Relaxed structures: TaMoC2

In TaMoC2, every Mo atom was replaced by Nb or W. Each began in the structure of TaMoC2, and the atoms and the lattice relaxed within its symmetry.

TaNbC2 (P-3m1), relaxed in PBE (VASP):
{"group": "P-3m1", "cell": {"a": 3.147, "c": 5.571}, "sites": [["C", "2d", "1/3", "2/3", 0.7435], ["Nb", "1a", 0, 0, 0], ["Ta", "1b", 0, 0, 0.5]]}

TaNbC2 (P-3m1), relaxed in r2SCAN (our DFT code):
{"group": "P-3m1", "cell": {"a": 3.147, "c": 5.502}, "sites": [["C", "2d", "1/3", "2/3", 0.7444], ["Nb", "1a", 0, 0, 0], ["Ta", "1b", 0, 0, 0.5]]}

TaWC2 (P-3m1), relaxed in PBEsol (our DFT code):
{"group": "P-3m1", "cell": {"a": 2.975, "c": 5.688}, "sites": [["C", "2d", "1/3", "2/3", 0.7577], ["Ta", "1b", 0, 0, 0.5], ["W", "1a", 0, 0, 0]]}

TaWC2 (P-3m1), relaxed in PBE (VASP):
{"group": "P-3m1", "cell": {"a": 3.002, "c": 5.719}, "sites": [["C", "2d", "1/3", "2/3", 0.758], ["Ta", "1b", 0, 0, 0.5], ["W", "1a", 0, 0, 0]]}

TaWC2 (P-3m1), relaxed in r2SCAN (our DFT code):
{"group": "P-3m1", "cell": {"a": 3.001, "c": 5.676}, "sites": [["C", "2d", "1/3", "2/3", 0.7579], ["Ta", "1b", 0, 0, 0.5], ["W", "1a", 0, 0, 0]]}

TaNbC2 (P-3m1), held on the lattice of TaMoC2, relaxed in PBEsol (our DFT code):
{"group": "P-3m1", "cell": {"a": 2.976, "c": 5.668}, "sites": [["C", "2d", "1/3", "2/3", 0.7464], ["Nb", "1a", 0, 0, 0], ["Ta", "1b", 0, 0, 0.5]]}

TaNbC2 (P-3m1), held on the lattice of TaMoC2, relaxed in PBE (VASP):
{"group": "P-3m1", "cell": {"a": 3.007, "c": 5.694}, "sites": [["C", "2d", "1/3", "2/3", 0.7448], ["Nb", "1a", 0, 0, 0], ["Ta", "1b", 0, 0, 0.5]]}

TaNbC2 (P-3m1), held on the lattice of TaMoC2, relaxed in r2SCAN (our DFT code):
{"group": "P-3m1", "cell": {"a": 3.013, "c": 5.638}, "sites": [["C", "2d", "1/3", "2/3", 0.7451], ["Nb", "1a", 0, 0, 0], ["Ta", "1b", 0, 0, 0.5]]}
